Mg2Sc4Pd3Zn3 (Imm2)

This crystal was derived from Sc2PdZn (Fm-3m) by replacing 33.3% of the Sc by Mg in an ordered pattern.

Method
We optimised the atoms and lattice with plane-wave r2SCAN, keeping the symmetry. We then ran the hybrid HSE06 and the hybrid HISS on the result. For comparison we relaxed it with PBEsol.

Computing times, on virtual CPUs of a shared Intel Xeon server
Method | k-points | One run
r2SCAN | 10×10×10 | 2 min on 6 CPUs
PBEsol | 10×10×10 | 3.8 min on 4 CPUs
r2SCAN+SOC | 10×10×10 | 5.4 min on 8 CPUs
HSE06 | 10×10×10 | 6.5 min on 16 CPUs
HISS | 10×10×10 | 4.6 min on 16 CPUs
One run is the wall time to compute the 12-atom cell from scratch, at fixed geometry with those k-points, plus any analysis of its bands, orbitals and charges, which differs between methods.

HSE06 tends to make a metal's bands too wide and its moments too large, so a GGA is often nearer to measurement. HISS tends to make a metal's bands too wide and its moments too large, so a GGA is often nearer to measurement. HISS is a doubly range-separated hybrid on PBE, with exact exchange only at middle range. The density of states is a broadened average over interpolated bands, and can be 20% or more from the value at the Fermi level itself.

Structure
Orthorhombic, Imm2 (No. 44), with a = 4.632 Å, b = 13.900 Å, c = 6.556 Å
Mg 4d (0, 0.1656, 0.251)
Sc 2b (0, 1/2, 0.248), 4d (0, 0.1691, 0.752), 2b (1/2, 0, 0.246)
Zn 4d (0, 0.3319, 0.501), 2a (0, 0, 0.501)
Pd 4d (0, 0.3385, 0.007), 2a (0, 0, 0.982)

Stability
Its r2SCAN energy of mixing from Sc2PdZn and Mg2PdZn in the Fm-3m structure is −20 meV/atom.

Properties
Property | r2SCAN | HSE06 | PBEsol | HISS
Formation energy (eV/atom) | −0.602 | n/a | −0.576 | n/a
Volume per atom (Å³) | 17.59 | n/a | 17.20 | n/a
Density of states within 0.4 eV of E_F (states/eV per atom) | 0.54 | 0.46 | 0.59 | 0.43

It has no band gap in r2SCAN. It has none in HSE06 or HISS either.